Relaxed structures: Al2AsSb

In Al2AsSb, one Al atom in 16 was replaced by Mg, Cd or Sn. All runs used one cell of 32 atoms, in which the atoms and the lattice relaxed.

Mg substituting for Al in Al2AsSb (P-4m2), 1 in 16, relaxed in r2SCAN (VASP):
{"group": "Fmm2", "cell": {"a": 16.724, "b": 16.834, "c": 11.947}, "sites": [["Al", "4a", 0, 0, 0.4903], ["Al", "8b", 0.25, 0.25, 0.4898], ["Al", "8c", 0, 0.2482, 0.4888], ["Al", "8d", 0.2493, 0, 0.9922], ["Al", "16e", 0.1245, 0.1272, 0.759], ["Al", "16e", 0.1259, 0.1244, 0.2611], ["As", "8c", 0, 0.1236, 0.3756], ["As", "8c", 0, 0.1324, 0.8701], ["As", "16e", 0.2491, 0.1251, 0.8764], ["Mg", "4a", 0, 0, 0.9807], ["Sb", "8d", 0.1245, 0, 0.6271], ["Sb", "8d", 0.1257, 0, 0.1295], ["Sb", "16e", 0.1253, 0.2486, 0.124]]}

Mg substituting for Al in Al2AsSb (P-4m2), 1 in 16, relaxed in PBEsol (VASP):
{"group": "Fmm2", "cell": {"a": 16.712, "b": 16.824, "c": 11.925}, "sites": [["Al", "4a", 0, 0, 0.4907], ["Al", "8b", 0.25, 0.25, 0.4896], ["Al", "8c", 0, 0.2478, 0.4891], ["Al", "8d", 0.2492, 0, 0.9928], ["Al", "16e", 0.1247, 0.1273, 0.7588], ["Al", "16e", 0.1259, 0.1243, 0.2611], ["As", "8c", 0, 0.1234, 0.3756], ["As", "8c", 0, 0.1328, 0.8701], ["As", "16e", 0.2492, 0.1249, 0.8766], ["Mg", "4a", 0, 0, 0.9794], ["Sb", "8d", 0.1245, 0, 0.6274], ["Sb", "8d", 0.1251, 0, 0.1291], ["Sb", "16e", 0.1254, 0.2485, 0.1241]]}

Cd substituting for Al in Al2AsSb (P-4m2), 1 in 16, relaxed in r2SCAN (VASP):
{"group": "Fmm2", "cell": {"a": 16.744, "b": 16.838, "c": 11.951}, "sites": [["Al", "4a", 0, 0, 0.4903], ["Al", "8b", 0.25, 0.25, 0.4901], ["Al", "8c", 0, 0.2481, 0.4888], ["Al", "8d", 0.25, 0, 0.9912], ["Al", "16e", 0.1248, 0.127, 0.7586], ["Al", "16e", 0.1259, 0.125, 0.2614], ["As", "8c", 0, 0.1235, 0.3754], ["As", "8c", 0, 0.133, 0.8687], ["As", "16e", 0.2491, 0.1253, 0.8764], ["Cd", "4a", 0, 0, 0.9852], ["Sb", "8d", 0.1244, 0, 0.6268], ["Sb", "8d", 0.1282, 0, 0.1309], ["Sb", "16e", 0.1252, 0.2487, 0.1238]]}

Cd substituting for Al in Al2AsSb (P-4m2), 1 in 16, relaxed in PBEsol (VASP):
{"group": "Fmm2", "cell": {"a": 16.735, "b": 16.813, "c": 11.927}, "sites": [["Al", "4a", 0, 0, 0.4905], ["Al", "8b", 0.25, 0.25, 0.4901], ["Al", "8c", 0, 0.2482, 0.4889], ["Al", "8d", 0.25, 0, 0.4915], ["Al", "16e", 0.1248, 0.1269, 0.7587], ["Al", "16e", 0.1259, 0.1248, 0.2613], ["As", "8c", 0, 0.1235, 0.3752], ["As", "8c", 0, 0.1321, 0.8694], ["As", "16e", 0.2491, 0.1252, 0.8763], ["Cd", "4a", 0, 0, 0.9853], ["Sb", "8d", 0.1244, 0, 0.6268], ["Sb", "8d", 0.1275, 0, 0.13], ["Sb", "16e", 0.1252, 0.2487, 0.1238]]}

Sn substituting for Al in Al2AsSb (P-4m2), 1 in 16, relaxed in r2SCAN (VASP):
{"group": "Fmm2", "cell": {"a": 16.77, "b": 17.024, "c": 11.898}, "sites": [["Al", "4a", 0, 0, 0.4907], ["Al", "8b", 0.25, 0.25, 0.4893], ["Al", "8c", 0, 0.2445, 0.4902], ["Al", "8d", 0.2481, 0, 0.4898], ["Al", "16e", 0.125, 0.1263, 0.2612], ["Al", "16e", 0.1265, 0.1271, 0.7579], ["As", "8c", 0, 0.1222, 0.3756], ["As", "8c", 0, 0.1383, 0.8677], ["As", "16e", 0.2499, 0.1252, 0.3764], ["Sb", "8d", 0.124, 0, 0.628], ["Sb", "8d", 0.131, 0, 0.1325], ["Sb", "16e", 0.1255, 0.2492, 0.1243], ["Sn", "4a", 0, 0, 0.9839]]}

Sn substituting for Al in Al2AsSb (P-4m2), 1 in 16, relaxed in PBEsol (VASP):
{"group": "Fmm2", "cell": {"a": 16.75, "b": 17.007, "c": 11.879}, "sites": [["Al", "4a", 0, 0, 0.4905], ["Al", "8b", 0.25, 0.25, 0.4891], ["Al", "8c", 0, 0.2449, 0.4903], ["Al", "8d", 0.248, 0, 0.489], ["Al", "16e", 0.1249, 0.1265, 0.2612], ["Al", "16e", 0.1266, 0.1267, 0.7578], ["As", "8c", 0, 0.1225, 0.3757], ["As", "8c", 0, 0.1368, 0.8683], ["As", "16e", 0.2498, 0.1252, 0.3764], ["Sb", "8d", 0.1242, 0, 0.6276], ["Sb", "8d", 0.1314, 0, 0.1326], ["Sb", "16e", 0.1255, 0.2493, 0.1244], ["Sn", "4a", 0, 0, 0.9854]]}
